Zr3Te (Pm-3m)

This crystal was derived from Ti3Te (Pm-3m) by replacing Ti by Zr.

r2SCAN: meta-GGA DFT (our DFT code), gave the structure
PBEsol: plane-wave DFT (our DFT code), relaxed for itself

Computing times, on virtual CPUs of a shared AMD EPYC server
Method | k-points | One run
r2SCAN (our DFT code) | 9×9×9 | 14 s on 1 CPU
r2SCAN (VASP) | 9×9×9 | not given
PBEsol (our DFT code) | 9×9×9 | 12 s on 1 CPU
r2SCAN+SOC (our DFT code) | 9×9×9 | 26 s on 1 CPU
MS0 (VASP) | 9×9×9 | not given
HISS (our DFT code) | 7×7×7 | 28 s on 2 CPUs
HSE06 (our DFT code) | 7×7×7 | 25 s on 2 CPUs
One run is the wall time to compute the 4-atom cell from scratch, at fixed geometry with those k-points, plus any analysis of its bands, orbitals and charges, which differs between methods.

A machine-learned potential finds that this structure, once disturbed, distorts and gains at least 15 meV per atom. The plasma energy is the unscreened one, from the bands' slopes on the Fermi surface, which was sampled on a fine grid of its own, and not on the k-mesh. It is not the plasmon's energy, which is shifted by transitions between bands. Among metals that have been measured, Drude fits to optical data mostly come within 10% of such values for simple and noble metals. They are up to about 40% lower for transition metals and their compounds, and lower still for strongly correlated ones. The product ρλ of resistivity and mean free path follows from the Fermi surface alone, which was sampled on a fine grid of its own, and not on the k-mesh. It assumes one mean free path λ for all electrons, and gives neither ρ nor λ by itself. The smaller it is, the less resistivity a thin film's or wire's surfaces add. As a guide to real films it is rough: among metals that have been measured, fits to resistivity against thickness match it for some, and are larger for most, at times tenfold.

Cubic, Pm-3m (No. 221), with a = 4.440 Å
Zr 3c (0, 1/2, 1/2)
Te 1a (0, 0, 0)

Property | Method and value
Formation energy (eV/atom) | r2SCAN gives −0.389, PBEsol gives −0.410
Volume per atom (Å³) | r2SCAN gives 21.89, PBEsol gives 21.09
Drude plasma energy (mean over directions), in eV | r2SCAN gives 5.00, PBEsol gives 5.11
Resistivity times mean free path, ρλ (mean over directions), in 10⁻¹⁶ Ω m² | r2SCAN gives 9.12, PBEsol gives 8.42

It has no band gap in r2SCAN, and the states at the Fermi level are mainly Zr d. It has none in HISS or HSE06 either.

At 0 K, PBEsol finds it unstable against strain.